Ba2Cu3AuP8 (C2)

Ba2Cu3AuP8 was built from BaAu2P4 (Fddd) by replacing 75% of the Au by Cu in an ordered pattern.

VASP relaxed the cell in r2SCAN, with PBE PAW potentials (P, Cu, Ba_sv_GW, Au), a 520 eV cutoff, Gaussian smearing of 0.02 eV. That geometry also served for the hybrid HSE06 (VASP). A copy was also relaxed with PBEsol (GPAW) and the machine-learned potential MACE-MPA-0.

Computing times, on virtual CPUs of a shared Intel Xeon server
Method | k-points | One run
r2SCAN (VASP) | 5×5×5 | not given
r2SCAN (GPAW) | 5×5×5 | 24 min on 8 CPUs
PBEsol (GPAW) | 5×5×5 | 7.8 min on 8 CPUs
r2SCAN-L (VASP) | 5×5×5 | not given
HSE06 (VASP) | 3×3×3 | not given
MACE-MPA-0 | n/a | under 1 s on 1 CPU
One run is the wall time to compute the 14-atom cell from scratch, at fixed geometry with those k-points, plus any analysis of its bands, orbitals and charges, which differs between methods.

The formation energy's elemental references include orthorhombic P.

Monoclinic, C2 (No. 5), with a = 6.327 Å, b = 22.106 Å, c = 5.304 Å, β = 125.4°
P 4c (0.173, 0.3290, 0.739), 4c (0.172, 0.9203, 0.239), 4c (0.073, 0.1738, 0.744), 4c (0.046, 0.0812, 0.232)
Ba 2b (0, 0.7488, 1/2), 2a (0, 0.4958, 0)
Au 2b (0, 0.5901, 1/2)
Cu 2a (0, 0.6590, 0), 2b (0, 0.9073, 1/2), 2a (0, 0.3404, 0)

Band gap (eV): r2SCAN gives 0.38, HSE06 gives 0.68, PBEsol gives 0.13
Formation energy (eV/atom): r2SCAN gives −0.428, PBEsol gives −0.347, MACE-MPA-0 gives −0.337
Volume per atom (Å³): r2SCAN gives 21.60, PBEsol gives 20.43, MACE-MPA-0 gives 21.92
Harmonic-mean electron mass (m_e): r2SCAN gives 0.294
Harmonic-mean hole mass (m_e): r2SCAN gives 0.30

In r2SCAN the gap is indirect; the valence edge is mainly P p.

At 0 K, MACE-MPA-0 finds it unstable, with imaginary vibration at the zone centre (down to 29i cm⁻¹).